Relaxed structures: Ru3Ni

Biaxial strain was applied to Ru3Ni in the (001) plane. Positive strain is tensile. Indices refer to the conventional cell of the ordered crystal (Pmm2). On the hexagonal axes of the simpler crystal in which Ni and Ru aren't told apart, (001) is of the type {10-10}. The atoms and the rest of the lattice relaxed, so that the only stress is the imposed one.

Ru3Ni (Pmm2), relaxed in LAK (VASP):
{"group": "Pmm2", "cell": {"a": 2.729, "b": 4.235, "c": 4.638}, "sites": [["Ni", "1a", 0, 0, 0.8317], ["Ru", "1b", 0, 0.5, 0.1565], ["Ru", "1c", 0.5, 0, 0.3351], ["Ru", "1d", 0.5, 0.5, 0.6767]]}

Ru3Ni (Pmm2), relaxed in rev-vdW-DF2 (CP2K):
{"group": "Pmm2", "cell": {"a": 2.701, "b": 4.197, "c": 4.59}, "sites": [["Ni", "1a", 0, 0, 0.8327], ["Ru", "1b", 0, 0.5, 0.1577], ["Ru", "1c", 0.5, 0, 0.3344], ["Ru", "1d", 0.5, 0.5, 0.6752]]}

Ru3Ni (Pmm2), -1.5% biaxial strain in the (001) plane, relaxed in r2SCAN (VASP):
{"group": "Pmm2", "cell": {"a": 2.654, "b": 4.118, "c": 4.635}, "sites": [["Ni", "1a", 0, 0, 0.834], ["Ru", "1b", 0, 0.5, 0.1543], ["Ru", "1c", 0.5, 0, 0.3363], ["Ru", "1d", 0.5, 0.5, 0.6754]]}

Ru3Ni (Pmm2), -1.5% biaxial strain in the (001) plane, relaxed in PBEsol (GPAW):
{"group": "Pmm2", "cell": {"a": 2.637, "b": 4.101, "c": 4.607}, "sites": [["Ni", "1a", 0, 0, 0.8344], ["Ru", "1b", 0, 0.5, 0.1555], ["Ru", "1c", 0.5, 0, 0.3358], ["Ru", "1d", 0.5, 0.5, 0.6744]]}

Ru3Ni (Pmm2), -1.5% biaxial strain in the (001) plane, relaxed in LAK (VASP):
{"group": "Pmm2", "cell": {"a": 2.688, "b": 4.172, "c": 4.696}, "sites": [["Ni", "1a", 0, 0, 0.8332], ["Ru", "1b", 0, 0.5, 0.1539], ["Ru", "1c", 0.5, 0, 0.3364], ["Ru", "1d", 0.5, 0.5, 0.6765]]}

Ru3Ni (Pmm2), -1.5% biaxial strain in the (001) plane, relaxed in rev-vdW-DF2 (CP2K):
{"group": "Pmm2", "cell": {"a": 2.661, "b": 4.134, "c": 4.648}, "sites": [["Ni", "1a", 0, 0, 0.8343], ["Ru", "1b", 0, 0.5, 0.155], ["Ru", "1c", 0.5, 0, 0.3359], ["Ru", "1d", 0.5, 0.5, 0.6748]]}

Ru3Ni (Pmm2), -0.75% biaxial strain in the (001) plane, relaxed in r2SCAN (VASP):
{"group": "Pmm2", "cell": {"a": 2.674, "b": 4.149, "c": 4.605}, "sites": [["Ni", "1a", 0, 0, 0.8333], ["Ru", "1b", 0, 0.5, 0.1557], ["Ru", "1c", 0.5, 0, 0.3354], ["Ru", "1d", 0.5, 0.5, 0.6755]]}

Ru3Ni (Pmm2), -0.75% biaxial strain in the (001) plane, relaxed in PBEsol (GPAW):
{"group": "Pmm2", "cell": {"a": 2.657, "b": 4.133, "c": 4.578}, "sites": [["Ni", "1a", 0, 0, 0.8337], ["Ru", "1b", 0, 0.5, 0.1568], ["Ru", "1c", 0.5, 0, 0.335], ["Ru", "1d", 0.5, 0.5, 0.6745]]}

Ru3Ni (Pmm2), -0.75% biaxial strain in the (001) plane, relaxed in LAK (VASP):
{"group": "Pmm2", "cell": {"a": 2.709, "b": 4.203, "c": 4.666}, "sites": [["Ni", "1a", 0, 0, 0.8326], ["Ru", "1b", 0, 0.5, 0.1552], ["Ru", "1c", 0.5, 0, 0.3357], ["Ru", "1d", 0.5, 0.5, 0.6765]]}

Ru3Ni (Pmm2), -0.75% biaxial strain in the (001) plane, relaxed in rev-vdW-DF2 (CP2K):
{"group": "Pmm2", "cell": {"a": 2.681, "b": 4.165, "c": 4.618}, "sites": [["Ni", "1a", 0, 0, 0.834], ["Ru", "1b", 0, 0.5, 0.1564], ["Ru", "1c", 0.5, 0, 0.335], ["Ru", "1d", 0.5, 0.5, 0.6747]]}

Ru3Ni (Pmm2), +0.75% biaxial strain in the (001) plane, relaxed in r2SCAN (VASP):
{"group": "Pmm2", "cell": {"a": 2.715, "b": 4.212, "c": 4.551}, "sites": [["Ni", "1a", 0, 0, 0.8321], ["Ru", "1b", 0, 0.5, 0.1581], ["Ru", "1c", 0.5, 0, 0.334], ["Ru", "1d", 0.5, 0.5, 0.6758]]}

Ru3Ni (Pmm2), +0.75% biaxial strain in the (001) plane, relaxed in PBEsol (GPAW):
{"group": "Pmm2", "cell": {"a": 2.697, "b": 4.195, "c": 4.526}, "sites": [["Ni", "1a", 0, 0, 0.8325], ["Ru", "1b", 0, 0.5, 0.159], ["Ru", "1c", 0.5, 0, 0.3337], ["Ru", "1d", 0.5, 0.5, 0.6749]]}

Ru3Ni (Pmm2), +0.75% biaxial strain in the (001) plane, relaxed in LAK (VASP):
{"group": "Pmm2", "cell": {"a": 2.75, "b": 4.267, "c": 4.612}, "sites": [["Ni", "1a", 0, 0, 0.8308], ["Ru", "1b", 0, 0.5, 0.1577], ["Ru", "1c", 0.5, 0, 0.3345], ["Ru", "1d", 0.5, 0.5, 0.677]]}

Ru3Ni (Pmm2), +0.75% biaxial strain in the (001) plane, relaxed in rev-vdW-DF2 (CP2K):
{"group": "Pmm2", "cell": {"a": 2.722, "b": 4.228, "c": 4.564}, "sites": [["Ni", "1a", 0, 0, 0.8321], ["Ru", "1b", 0, 0.5, 0.1587], ["Ru", "1c", 0.5, 0, 0.3338], ["Ru", "1d", 0.5, 0.5, 0.6753]]}

Ru3Ni (Pmm2), +1.5% biaxial strain in the (001) plane, relaxed in r2SCAN (VASP):
{"group": "Pmm2", "cell": {"a": 2.735, "b": 4.243, "c": 4.526}, "sites": [["Ni", "1a", 0, 0, 0.8315], ["Ru", "1b", 0, 0.5, 0.1591], ["Ru", "1c", 0.5, 0, 0.3334], ["Ru", "1d", 0.5, 0.5, 0.676]]}

Ru3Ni (Pmm2), +1.5% biaxial strain in the (001) plane, relaxed in PBEsol (GPAW):
{"group": "Pmm2", "cell": {"a": 2.717, "b": 4.226, "c": 4.502}, "sites": [["Ni", "1a", 0, 0, 0.8319], ["Ru", "1b", 0, 0.5, 0.1599], ["Ru", "1c", 0.5, 0, 0.3331], ["Ru", "1d", 0.5, 0.5, 0.6751]]}

Ru3Ni (Pmm2), +1.5% biaxial strain in the (001) plane, relaxed in LAK (VASP):
{"group": "Pmm2", "cell": {"a": 2.77, "b": 4.299, "c": 4.589}, "sites": [["Ni", "1a", 0, 0, 0.8304], ["Ru", "1b", 0, 0.5, 0.1586], ["Ru", "1c", 0.5, 0, 0.334], ["Ru", "1d", 0.5, 0.5, 0.677]]}

Ru3Ni (Pmm2), +1.5% biaxial strain in the (001) plane, relaxed in rev-vdW-DF2 (CP2K):
{"group": "Pmm2", "cell": {"a": 2.742, "b": 4.259, "c": 4.54}, "sites": [["Ni", "1a", 0, 0, 0.8319], ["Ru", "1b", 0, 0.5, 0.1596], ["Ru", "1c", 0.5, 0, 0.3332], ["Ru", "1d", 0.5, 0.5, 0.6754]]}

Ru3Ni (Pmm2), +1.5% biaxial strain in the (001) plane, other dimensions held, relaxed in r2SCAN (VASP):
{"group": "Pmm2", "cell": {"a": 2.735, "b": 4.243, "c": 4.577}, "sites": [["Ni", "1a", 0, 0, 0.8321], ["Ru", "1b", 0, 0.5, 0.158], ["Ru", "1c", 0.5, 0, 0.334], ["Ru", "1d", 0.5, 0.5, 0.6759]]}

Ru3Ni (Pmm2), +1.5% biaxial strain in the (001) plane, other dimensions held, relaxed in PBEsol (GPAW):
{"group": "Pmm2", "cell": {"a": 2.717, "b": 4.226, "c": 4.551}, "sites": [["Ni", "1a", 0, 0, 0.8325], ["Ru", "1b", 0, 0.5, 0.1589], ["Ru", "1c", 0.5, 0, 0.3337], ["Ru", "1d", 0.5, 0.5, 0.6749]]}

Ru3Ni (Pmm2), +1.5% biaxial strain in the (001) plane, other dimensions held, relaxed in LAK (VASP):
{"group": "Pmm2", "cell": {"a": 2.77, "b": 4.299, "c": 4.639}, "sites": [["Ni", "1a", 0, 0, 0.8302], ["Ru", "1b", 0, 0.5, 0.1577], ["Ru", "1c", 0.5, 0, 0.3347], ["Ru", "1d", 0.5, 0.5, 0.6775]]}

Ru3Ni (Pmm2), +1.5% biaxial strain in the (001) plane, other dimensions held, relaxed in rev-vdW-DF2 (CP2K):
{"group": "Pmm2", "cell": {"a": 2.742, "b": 4.259, "c": 4.59}, "sites": [["Ni", "1a", 0, 0, 0.8321], ["Ru", "1b", 0, 0.5, 0.1587], ["Ru", "1c", 0.5, 0, 0.3338], ["Ru", "1d", 0.5, 0.5, 0.6754]]}
